Relaxed structures: GaAlN2

A uniaxial stress strained GaAlN2 along [1-100]. Positive strain is tensile. The atoms and the rest of the lattice relaxed, so that the only stress is the imposed one.

GaAlN2 (P3m1), +0.5% uniaxial strain along [1-100], relaxed in PBEsol (VASP):
{"group": "Cm", "cell": {"a": 5.476, "b": 3.141, "c": 5.091, "beta": 90.01}, "sites": [["Al", "2a", 0.1668, 0.5, 0.0006], ["Ga", "2a", 0.4998, 0.5, 0.4984], ["N", "2a", 0.1673, 0.5, 0.6276], ["N", "2a", 0.4994, 0.5, 0.1133]]}

GaAlN2 (P3m1), +1% uniaxial strain along [1-100], relaxed in PBEsol (VASP):
{"group": "Cm", "cell": {"a": 5.504, "b": 3.136, "c": 5.087, "beta": 90.01}, "sites": [["Al", "2a", 0.167, 0.5, 0.0008], ["Ga", "2a", 0.4996, 0.5, 0.4987], ["N", "2a", 0.168, 0.5, 0.6274], ["N", "2a", 0.4988, 0.5, 0.1131]]}

GaAlN2 (P3m1), +1.5% uniaxial strain along [1-100], relaxed in PBEsol (VASP):
{"group": "Cm", "cell": {"a": 5.531, "b": 3.132, "c": 5.082, "beta": 90.02}, "sites": [["Al", "2a", 0.1671, 0.5, 0.0011], ["Ga", "2a", 0.4994, 0.5, 0.4989], ["N", "2a", 0.1686, 0.5, 0.6272], ["N", "2a", 0.4982, 0.5, 0.1128]]}

GaAlN2 (P3m1), +1.5% uniaxial strain along [1-100], other dimensions held, relaxed in PBEsol (VASP):
{"group": "Cm", "cell": {"a": 5.531, "b": 3.146, "c": 5.096, "beta": 90.0}, "sites": [["Al", "2a", 0.167, 0.5, 0.999], ["Ga", "2a", 0.4996, 0.5, 0.5011], ["N", "2a", 0.1681, 0.5, 0.3728], ["N", "2a", 0.4986, 0.5, 0.8871]]}
